Pb2HgSnS4 (Pmm2)

Pb2HgSnS4 was derived from Pb2CdSnS4 (Pmm2; itself made from PbS by substitution) by replacing Cd by Hg.

How was it computed?
Structure relaxed by r2SCAN in the program VASP. Relaxed separately: PBEsol (VASP), the machine-learned potential SevenNet-0 and SCAN (VASP).

Computing times, on virtual CPUs of a shared Intel Xeon server
Method | k-points | One run
r2SCAN (VASP) | 9×6×4 | 3.9 min on 4 CPUs
PBEsol (VASP) | 9×6×4 | 3.3 min on 1 CPU
SCAN (VASP) | 9×6×4 | 3.7 min on 4 CPUs
TASK (VASP) | 9×6×4 | 13 min on 1 CPU
HSE06 (VASP) | 8×6×4 | 17 min on 16 CPUs
SevenNet-0 | n/a | under 1 s on 1 CPU
One run is the wall time to compute the 8-atom cell from scratch, at fixed geometry with those k-points, plus any analysis of its bands, orbitals and charges, which differs between methods. HSE06 (VASP) takes its exact exchange from every second k-point along each axis.

The formation energy's elemental references include the S8 molecule. Optical values are for the mean permittivity over polarisations, from direct transitions, broadened by 0.1 eV or more, and lack excitons, local fields and phonons. They have a k-mesh of their own (14×10×6), which can leave them a few per cent off. Free electrons have Gaussian fillings of 0.2 eV here, and an assumed damping of 0.1 eV. In tests on known metals, the reflectance of orange or red light was typically 5 points off, but up to 30 in coloured ones such as copper and gold. In tests on known crystals, the index and extinction at 193 nm were typically 0.1 off, and at times 0.6. The density of states is a broadened average over interpolated bands, and can be 20% or more from the value at the Fermi level itself.

Where are the atoms?
The crystal is orthorhombic (Pmm2). Its primitive cell in extended XYZ format, in Å:
8
Lattice="4.0923 0 0 0 5.8769 0 0 0 8.2113" pbc="T T T"
S 2.046 0 3.171
S 0 2.938 1.182
S 2.046 0 7.155
S 0 2.938 5.028
Hg 2.046 2.938 3.047
Sn 0 0 5.063
Pb 0 0 1.054
Pb 2.046 2.938 7.145

What does the calculation predict?
Property | r2SCAN | PBEsol | SevenNet-0 | SCAN
Formation energy (eV/atom) | −0.434 | −0.388 | −0.351 | −0.375
Volume per atom (Å³) | 24.68 | 23.79 | 25.19 | 24.70
Reflectance at 589 nm (%) | 45.5 | 48.4 | n/a | 44.8
Refractive index at 589 nm | 4.27 | 4.32 | n/a | 4.28
Extinction coefficient at 193 nm | 1.65 | 1.70 | n/a | 1.66
Density of states at E_F (states/eV per atom) | 0.11 | 0.14 | n/a | 0.10

It has no band gap in r2SCAN. It has none in HSE06 either.

What is known of its stability?
At 0 K, SevenNet-0 finds it unstable, with imaginary vibration at the zone centre (down to 101i cm⁻¹).